Relaxed structures: CdZn3S2Te2

A uniaxial stress strained CdZn3S2Te2 along [001]. Positive strain is tensile. Indices refer to the conventional cell of the ordered crystal (Cmm2). On the tetragonal axes of the simpler crystal in which Zn and Cd aren't told apart, [001] is of the type <001>. The atoms and the rest of the lattice relaxed, so that the only stress is the imposed one.

CdZn3S2Te2 (Cmm2), relaxed in AM05 (VASP):
{"group": "Cmm2", "cell": {"a": 8.242, "b": 8.328, "c": 5.824}, "sites": [["Cd", "2a", 0, 0, 0.9674], ["S", "4e", 0, 0.263, 0.7406], ["Te", "4d", 0.2407, 0.5, 0.2622], ["Zn", "2b", 0, 0.5, 0.968], ["Zn", "4c", 0.25, 0.25, 0.5294]]}

CdZn3S2Te2 (Cmm2), relaxed in PBE (CP2K):
{"group": "Cmm2", "cell": {"a": 8.381, "b": 8.476, "c": 5.935}, "sites": [["Cd", "2a", 0, 0, 0.9675], ["S", "4e", 0, 0.2639, 0.7402], ["Te", "4d", 0.2408, 0.5, 0.2625], ["Zn", "2b", 0, 0.5, 0.9688], ["Zn", "4c", 0.25, 0.25, 0.5292]]}

CdZn3S2Te2 (Cmm2), +0.5% uniaxial strain along [001], relaxed in r2SCAN (VASP):
{"group": "Cmm2", "cell": {"a": 8.262, "b": 8.36, "c": 5.862}, "sites": [["Cd", "2a", 0, 0, 0.9647], ["S", "4e", 0, 0.2641, 0.7406], ["Te", "4d", 0.2416, 0.5, 0.2626], ["Zn", "2b", 0, 0.5, 0.9698], ["Zn", "4c", 0.25, 0.25, 0.5295]]}

CdZn3S2Te2 (Cmm2), +0.5% uniaxial strain along [001], relaxed in PBEsol (Quantum ESPRESSO):
{"group": "Cmm2", "cell": {"a": 8.2, "b": 8.292, "c": 5.828}, "sites": [["Cd", "2a", 0, 0, 0.9651], ["S", "4e", 0, 0.2634, 0.7405], ["Te", "4d", 0.241, 0.5, 0.2623], ["Zn", "2b", 0, 0.5, 0.9676], ["Zn", "4c", 0.25, 0.25, 0.5308]]}

CdZn3S2Te2 (Cmm2), +0.5% uniaxial strain along [001], relaxed in PBE (CP2K):
{"group": "Cmm2", "cell": {"a": 8.367, "b": 8.46, "c": 5.963}, "sites": [["Cd", "2a", 0, 0, 0.9677], ["S", "4e", 0, 0.2639, 0.7401], ["Te", "4d", 0.2408, 0.5, 0.2623], ["Zn", "2b", 0, 0.5, 0.9693], ["Zn", "4c", 0.25, 0.25, 0.5291]]}

CdZn3S2Te2 (Cmm2), +1% uniaxial strain along [001], relaxed in r2SCAN (VASP):
{"group": "Cmm2", "cell": {"a": 8.246, "b": 8.345, "c": 5.891}, "sites": [["Cd", "2a", 0, 0, 0.9651], ["S", "4e", 0, 0.2641, 0.7407], ["Te", "4d", 0.2416, 0.5, 0.2627], ["Zn", "2b", 0, 0.5, 0.9699], ["Zn", "4c", 0.25, 0.25, 0.5291]]}

CdZn3S2Te2 (Cmm2), +1% uniaxial strain along [001], relaxed in PBEsol (Quantum ESPRESSO):
{"group": "Cmm2", "cell": {"a": 8.185, "b": 8.277, "c": 5.857}, "sites": [["Cd", "2a", 0, 0, 0.9653], ["S", "4e", 0, 0.2634, 0.7405], ["Te", "4d", 0.241, 0.5, 0.2622], ["Zn", "2b", 0, 0.5, 0.9678], ["Zn", "4c", 0.25, 0.25, 0.5306]]}

CdZn3S2Te2 (Cmm2), +1% uniaxial strain along [001], relaxed in PBE (CP2K):
{"group": "Cmm2", "cell": {"a": 8.351, "b": 8.446, "c": 5.993}, "sites": [["Cd", "2a", 0, 0, 0.9672], ["S", "4e", 0, 0.2641, 0.7402], ["Te", "4d", 0.2411, 0.5, 0.2623], ["Zn", "2b", 0, 0.5, 0.9699], ["Zn", "4c", 0.25, 0.25, 0.5289]]}

CdZn3S2Te2 (Cmm2), +1.5% uniaxial strain along [001], relaxed in r2SCAN (VASP):
{"group": "Cmm2", "cell": {"a": 8.23, "b": 8.331, "c": 5.92}, "sites": [["Cd", "2a", 0, 0, 0.9654], ["S", "4e", 0, 0.2641, 0.7408], ["Te", "4d", 0.2416, 0.5, 0.2627], ["Zn", "2b", 0, 0.5, 0.9701], ["Zn", "4c", 0.25, 0.25, 0.5288]]}

CdZn3S2Te2 (Cmm2), +1.5% uniaxial strain along [001], relaxed in PBEsol (Quantum ESPRESSO):
{"group": "Cmm2", "cell": {"a": 8.17, "b": 8.259, "c": 5.886}, "sites": [["Cd", "2a", 0, 0, 0.9661], ["S", "4e", 0, 0.2633, 0.7405], ["Te", "4d", 0.2409, 0.5, 0.2622], ["Zn", "2b", 0, 0.5, 0.9678], ["Zn", "4c", 0.25, 0.25, 0.5304]]}

CdZn3S2Te2 (Cmm2), +1.5% uniaxial strain along [001], relaxed in AM05 (VASP):
{"group": "Cmm2", "cell": {"a": 8.199, "b": 8.281, "c": 5.911}, "sites": [["Cd", "2a", 0, 0, 0.9683], ["S", "4e", 0, 0.2629, 0.7405], ["Te", "4d", 0.2406, 0.5, 0.262], ["Zn", "2b", 0, 0.5, 0.9681], ["Zn", "4c", 0.25, 0.25, 0.5294]]}

CdZn3S2Te2 (Cmm2), +1.5% uniaxial strain along [001], relaxed in PBE (CP2K):
{"group": "Cmm2", "cell": {"a": 8.338, "b": 8.429, "c": 6.023}, "sites": [["Cd", "2a", 0, 0, 0.9682], ["S", "4e", 0, 0.2639, 0.7401], ["Te", "4d", 0.2408, 0.5, 0.2622], ["Zn", "2b", 0, 0.5, 0.9695], ["Zn", "4c", 0.25, 0.25, 0.5289]]}

CdZn3S2Te2 (Cmm2), +1.5% uniaxial strain along [001], other dimensions held, relaxed in r2SCAN (VASP):
{"group": "Cmm2", "cell": {"a": 8.28, "b": 8.372, "c": 5.92}, "sites": [["Cd", "2a", 0, 0, 0.9669], ["S", "4e", 0, 0.2636, 0.7408], ["Te", "4d", 0.2411, 0.5, 0.2626], ["Zn", "2b", 0, 0.5, 0.9687], ["Zn", "4c", 0.25, 0.25, 0.5289]]}

CdZn3S2Te2 (Cmm2), +1.5% uniaxial strain along [001], other dimensions held, relaxed in PBEsol (Quantum ESPRESSO):
{"group": "Cmm2", "cell": {"a": 8.217, "b": 8.308, "c": 5.886}, "sites": [["Cd", "2a", 0, 0, 0.9664], ["S", "4e", 0, 0.2631, 0.7406], ["Te", "4d", 0.2408, 0.5, 0.2622], ["Zn", "2b", 0, 0.5, 0.9675], ["Zn", "4c", 0.25, 0.25, 0.5303]]}

CdZn3S2Te2 (Cmm2), +1.5% uniaxial strain along [001], other dimensions held, relaxed in PBE (CP2K):
{"group": "Cmm2", "cell": {"a": 8.38, "b": 8.477, "c": 6.023}, "sites": [["Cd", "2a", 0, 0, 0.9677], ["S", "4e", 0, 0.264, 0.7401], ["Te", "4d", 0.241, 0.5, 0.2622], ["Zn", "2b", 0, 0.5, 0.9701], ["Zn", "4c", 0.25, 0.25, 0.5288]]}
